Trigonal Na3InI6 from first principles

Na3InI6 was modelled from Na3InCl6 (R-3) by replacing Cl by I.

Method
We optimised the atoms and lattice with plane-wave r2SCAN in our DFT code, keeping the symmetry. We then ran the hybrid HSE06 (our DFT code) on the result. For comparison we relaxed it with PBEsol (our DFT code).

Computing times, on virtual CPUs of a shared Intel Xeon server
Method | k-points | One run
r2SCAN (our DFT code) | 5×5×5 | 3.5 min on 1 CPU
PBEsol (our DFT code) | 5×5×5 | 2 min on 1 CPU
r2SCAN+D3(BJ)-ATM (our DFT code) | 5×5×5 | 73 s on 1 CPU
TASK (VASP) | 5×5×5 | not given
HSE06 (our DFT code) | 3×3×3 | 83 s on 2 CPUs
RS-DDH (our DFT code) | 3×3×3 | 66 s on 2 CPUs
One run is the wall time to compute the 10-atom cell from scratch, at fixed geometry with those k-points, plus any analysis of its bands, orbitals and charges, which differs between methods. One run of RS-DDH (our DFT code) leaves out the run for its permittivity.

Spin-orbit coupling is left out of the properties listed below, though the crystal holds I. The formation energy's elemental references include the I2 molecule.

Structure
{"space_group": "R-3 (No. 148, hexagonal axes)", "abc_angstrom": [7.941, 7.941, 20.923], "angles": [90, 90, 120], "sites": [["Na", "3a", 0, 0, 0], ["Na", "6c", 0, 0, 0.3113], ["I", "18f", 0.0211, 0.3746, 0.2481], ["In", "3b", 0, 0, 0.5]]}

Na has 6 I at 3.18 to 3.29 Å; In has 6 I at 2.95 Å.

Properties
Band gap (eV): r2SCAN gives 2.02, HSE06 gives 2.49, PBEsol gives 1.62
Formation energy (eV/atom): r2SCAN gives −1.244, PBEsol gives −1.100
Volume per atom (Å³): r2SCAN gives 38.08, PBEsol gives 37.20
Mean static permittivity: r2SCAN gives 8.4, PBEsol gives 9.0
Bulk modulus (GPa): PBEsol gives 13
Harmonic-mean electron mass (m_e): r2SCAN gives 0.605, PBEsol gives 0.448

In r2SCAN the gap is direct; the valence edge is mainly I p; the conduction edge is mainly In s and I p. The hybrid RS-DDH in our DFT code disagrees on the band gap, giving 3.21 eV. Local-orbital PBEsol in the program CP2K has no result, as its relaxation didn't settle in 14 steps.

Stability
At 0 K, r2SCAN finds no imaginary vibration at the zone centre.